Magnetic moments of PrMn5Ga7 (Cm)

The starting structure is that of ErFe5Al7 (Imm2), with Er replaced by Pr, Fe replaced by Mn, and Al replaced by Ga.

Method
VASP relaxed the atoms and the lattice in PBE, with PBE PAW potentials (Mn_pv, Ga_d, Pr_3), a 520 eV cutoff, Gaussian smearing of 0.1 eV and 5×5×2 k-points along the computed cell's own vectors. The spins are collinear and spin–orbit coupling is left out, so no moment has an orbital part. An atom's moment is the part within a sphere round it, so the atoms' moments needn't add up to the cell's. In a test, such moments on V to Ni lay typically 0.2 to 0.4 μB from measured ordered moments. In a test, a search of spin orders like the one below ended with antiparallel spins for three in four known antiferromagnets, and with parallel ones for seven in eight ferromagnets.

Computing times, on virtual CPUs of a shared server
Method | k-points | Work | Runs | Total CPU time
PBE (VASP) | 5×5×2 | 1 cell of 26 atoms, relaxed | 9 | 12 h
A total includes any relaxation, mostly from another method's geometry, and further runs for band edges, spin states, other properties or references, whose cells and meshes can differ.

The relaxed crystal lies within 0.1 Å of the higher symmetry Imm2. In a test of crystals so near a higher symmetry, about one in twenty had stopped over 1 meV per atom short of its minimum. The 4f electrons of Pr are frozen in the core, as in Pr³⁺, so no computed moment includes theirs. By Hund's rules the free ion has 3.2 μB, from spin and orbit together, and a crystal's field can lower that. The PBE formation energy is against the pure elements, each relaxed by the same method, and has no fitted corrections. In a test on known compounds, such values lay typically 0.05 eV per atom from measured enthalpies, and over 0.18 in one case of ten. It doesn't show whether the crystal is stable against other compounds.

Structure
The crystal is monoclinic (Cm). Its 26-atom cell in POSCAR format:
PrMn5Ga7
1.0
5.1968 0 0
-2.5984 4.3948 4.4214
0 -8.8029 8.856
Mn Ga Pr
10 14 2
Direct
0.7494 0.9999 0.2486
0.2505 0.9999 0.2486
0.9976 0.4983 0.0019
0.5007 0.4983 0.0019
0.3793 0.7586 0.88
0.2494 0.9999 0.7486
0.7505 0.9999 0.7486
0.4976 0.4983 0.5019
0.0007 0.4983 0.5019
0.8793 0.7586 0.38
0.1686 0.3372 0.1682
0.3329 0.6657 0.3344
0.1783 0.3566 0.8342
0.3339 0.6679 0.6767
0.6169 0.2339 0.1173
0.3926 0.7853 0.0991
0.6005 0.2011 0.8915
0.6686 0.3372 0.6682
0.8329 0.6657 0.8344
0.6783 0.3566 0.3342
0.8339 0.6679 0.1767
0.1169 0.2339 0.6173
0.8926 0.7853 0.5991
0.1005 0.2011 0.3915
0.4987 0.9974 0.4976
0.9987 0.9974 0.9976

Spin moments in μB, without the 4f electrons of Pr, in the same order of atoms:
PBE: 2.33 2.33 −2.24 −2.24 −2.08 −2.33 −2.33 2.24 2.24 2.08 0.02 −0.08 0.08 0.01 0.00 0.00 0.08 −0.02 0.08 −0.08 −0.01 0.00 0.00 −0.08 −0.07 0.07

Results
Property | Method and value
Net spin moment of the 26-atom cell, without the 4f electrons of Pr | PBE gives 0.00 μB
Formation energy | PBE gives −0.207 eV/atom
Volume | PBE gives 15.56 Å³ per atom

In PBE the state given has antiparallel spins that cancel, and no gap or one of under 0.1 eV. Its spins started with sizes of 4 μB on Mn. The cell was doubled to hold this order. The crystal was first relaxed from a start with parallel spins, and two other patterns of signs were then tried at that geometry. The lower lay 2 meV per atom of Mn below the first state, so it was relaxed in its turn and is the one given. The first had parallel spins, with a net moment of 19.25 μB for this cell. So small a difference leaves the true order open. The relaxation kept the symmetry of the atoms and their starting spins. Any distortions of under 0.02 Å were then averaged out. The crystal started in the space group Imm2 and ended in Cm. That change may belong to this one state at 0 K, and need not be seen in a sample.